Relaxed structures from a DFT study of Si on Zr's site in Pb2ZrTiO6 (R3m)

They can include metastable forms and reference structures, such as a clean host or a free molecule. Learned potentials proposed many of the starting structures, and made any amorphous part.

A periodic cell (O36Pb12SiTi6Zr5, charge +1, net moment 1 μB), relaxed in DD-RSH-CAM:
60
Lattice="5.7339 -6.621 -4.7477 -2.867 8.2762 -4.7477 5.7339 6.621 4.7477" pbc="T T T"
O 3.168 0.264 -7.762
O 1.759 2.505 -7.686
Ti 2.747 1.609 -6.169
O 4.311 0.865 -5.376
O 1.443 5.694 -5.371
O 5.598 -1.667 -5.324
O 2.997 3.246 -5.323
O 4.361 5.717 -5.293
O 7.155 5.835 -5.258
Pb 2.974 -1.729 -4.813
Pb 5.421 3.292 -4.841
Zr 8.587 5.052 -4
Zr 2.732 4.942 -3.865
Zr 5.731 0.016 -3.845
Si 0.394 10.106 -3.405
O -0.956 9.251 -3.066
O 7.147 -1.017 -2.882
O 4.174 -0.943 -2.909
O 4.355 4.098 -2.872
O 2.898 6.679 -2.877
O 4.323 8.995 -2.89
O 5.599 1.734 -2.775
O 1.297 4.022 -2.839
O 7.157 4.132 -2.761
O 1.583 9.194 -2.745
Pb 8.788 1.581 -2.551
Pb 5.301 6.613 -2.566
Pb 5.94 -3.209 -2.436
Pb -0.083 6.765 -2.449
Pb 2.835 1.628 -2.122
Ti 5.937 3.405 -1.668
Ti 2.932 -1.791 -1.575
Ti -0.126 3.432 -1.602
Ti 8.672 -1.656 -1.438
Ti 2.801 8.289 -1.403
O 2.619 -0.254 -0.689
O 1.061 2.318 -0.67
O 9.819 2.578 -0.681
O 4.335 12.196 -0.661
O 8.561 -0.023 -0.584
O 5.538 4.865 -0.56
O 4.246 7.378 -0.62
O 7.169 7.425 -0.564
O 6.939 2.428 -0.465
O 1.419 7.447 -0.52
O 2.974 9.82 -0.425
O 3.849 2.171 -0.146
Pb 5.545 9.912 -0.075
Pb 5.767 0.278 -0.018
Pb 2.912 4.813 0.034
Pb 0.555 0.289 0.109
Zr 8.745 1.571 0.823
Zr 5.697 6.562 0.815
O 8.529 3.341 1.78
O 7.111 5.579 1.803
O 4.112 5.735 1.83
O 5.451 8.322 1.764
O 4.355 10.777 1.814
O 2.968 3.301 1.976
Pb 6.043 3.415 2.086

A periodic cell (O36Pb12SiTi6Zr5, charge +1, atomic moments summing to 0.8 μB), relaxed in r2SCAN:
60
Lattice="5.7339 -6.621 -4.7477 -2.867 8.2762 -4.7477 5.7339 6.621 4.7477" pbc="T T T"
O 3.164 0.247 -7.728
O 1.75 2.509 -7.703
Ti 2.771 1.596 -6.203
O 4.338 0.879 -5.364
O 1.449 5.681 -5.366
O 5.571 -1.669 -5.282
O 3.005 3.257 -5.338
O 4.375 5.669 -5.26
O 7.165 5.821 -5.271
Pb 3.014 -1.745 -4.881
Pb 5.468 3.298 -4.875
Zr 8.574 5.047 -3.976
Zr 5.748 0 -3.86
Zr 2.771 4.945 -3.895
O -0.999 9.253 -3.055
O 4.149 -0.908 -2.896
O 2.897 6.688 -2.88
O 7.142 -1.033 -2.834
O 1.31 4.025 -2.842
O 4.328 4.051 -2.81
O 4.321 8.982 -2.811
O 1.556 9.176 -2.775
O 5.575 1.693 -2.71
O 7.14 4.125 -2.715
Pb 8.774 1.606 -2.598
Pb 5.365 6.643 -2.586
Pb 5.949 -3.287 -2.52
Pb -0.054 6.8 -2.522
Pb 2.87 1.641 -2.207
Ti 2.937 -1.762 -1.586
Ti -0.094 3.411 -1.604
Ti 5.882 3.37 -1.622
Ti 8.646 -1.65 -1.472
Ti 2.834 8.288 -1.432
O 9.81 2.579 -0.668
O 2.683 -0.222 -0.603
O 8.507 -0.036 -0.553
O 1.115 2.359 -0.616
O 4.252 7.355 -0.592
O 7.161 7.405 -0.575
O 4.346 12.195 -0.618
O 5.51 4.839 -0.47
O 1.428 7.421 -0.509
O 6.933 2.394 -0.402
O 2.94 9.824 -0.405
O 3.893 2.201 -0.193
Pb 5.737 0.229 -0.085
Pb 2.954 4.844 -0.051
Pb 5.567 9.975 -0.118
Pb 0.508 0.265 0.018
Zr 8.696 1.58 0.812
Zr 5.722 6.584 0.839
Si 3.236 1.823 1.288
O 8.52 3.355 1.787
O 5.476 8.343 1.815
O 4.346 10.775 1.836
O 2.958 3.301 1.943
O 7.105 5.628 1.908
O 4.101 5.776 1.852
Pb 5.995 3.425 2.101
